Computed properties of TaRu2Al5 (I4/mmm)

This crystal was modelled from TaNi2Al5 (I4/mmm) by replacing Ni by Ru.

Structure relaxed by r2SCAN in our DFT code. Also run on that structure: RPA@r2SCAN (VASP). Relaxed separately: the hybrid HSE06 (our DFT code) and PBEsol (our DFT code).

Computing times, on virtual CPUs of a shared Intel Xeon server
Method | k-points | One run
r2SCAN (our DFT code) | 9×9×9 | 1.9 min on 1 CPU
PBEsol (our DFT code) | 9×9×9 | 59 s on 1 CPU
SCAN+rVV10 (VASP) | 9×9×9 | not given
r2SCAN+rVV10 (our DFT code) | 9×9×9 | 53 s on 1 CPU
HISS (our DFT code) | 7×7×7 | 82 s on 4 CPUs
HSE06 (our DFT code) | 7×7×7 | 80 s on 4 CPUs
RPA@r2SCAN (VASP) | n/a | not given
PBEsol+DMFT (w2dynamics) | 10×10×10 | not given
One run is the wall time to compute the 8-atom cell from scratch, at fixed geometry with those k-points, plus any analysis of its bands, orbitals and charges, which differs between methods. The RPA's time for a cell covers about twenty starts of its program, on the primitive cell and several k-meshes, which count as one run. DMFT's k-points and times are for primitive cells, which can have fewer atoms, and one run covers its bands and all the iterations of its loop.

The RPA's numerical error is about 5 meV per atom in a crystal with a clear gap and 15 in one without, or at times three times that, so it doesn't resolve smaller differences. HSE06 tends to make a metal's bands too wide and its moments too large, so a GGA is often nearer to measurement. The density of states is a broadened average over interpolated bands, and can be 20% or more from the value at the Fermi level itself.

data_TaRu2Al5
_symmetry_space_group_name_H-M 'I4/mmm'
_symmetry_Int_Tables_number 139
_cell_length_a 4.125
_cell_length_b 4.125
_cell_length_c 13.93
_cell_angle_alpha 90
_cell_angle_beta 90
_cell_angle_gamma 90
loop_
_atom_site_label
_atom_site_fract_x
_atom_site_fract_y
_atom_site_fract_z
Al1 0 0 0.5
Al2 0 0.5 0.1442
Ru1 0 0 0.2391
Ta1 0 0 0

Formation energy (eV/atom): r2SCAN gives −0.470, HSE06 gives −0.546, PBEsol gives −0.404, RPA@r2SCAN gives −0.418
Volume per atom (Å³): r2SCAN gives 14.81, HSE06 gives 14.82, PBEsol gives 14.74
Bulk modulus (GPa): r2SCAN gives 155, PBEsol gives 148
Density of states at E_F (states/eV per atom): r2SCAN gives 0.60, HSE06 gives 0.48, PBEsol gives 0.63
Shear modulus (GPa): r2SCAN gives 93, PBEsol gives 87
Debye temperature from elasticity (K): r2SCAN gives 481, PBEsol gives 465
Highest phonon at Γ (cm⁻¹): HSE06 gives 398, PBEsol gives 387

It has no band gap in r2SCAN, and the states at the Fermi level are mainly Ru d and Ta d. It has none in HISS or HSE06 either. Dynamical mean-field theory (PBEsol+DMFT in w2dynamics; U = 4.7 eV and J = 0.62 eV on Ru d) describes the paramagnet at 600 K. Such results depend on U and J. The paramagnet is a Fermi liquid. It has a mass enhancement of 1.1 and no large unscreened d moment.

At 0 K, PBEsol finds no imaginary vibration at the zone centre.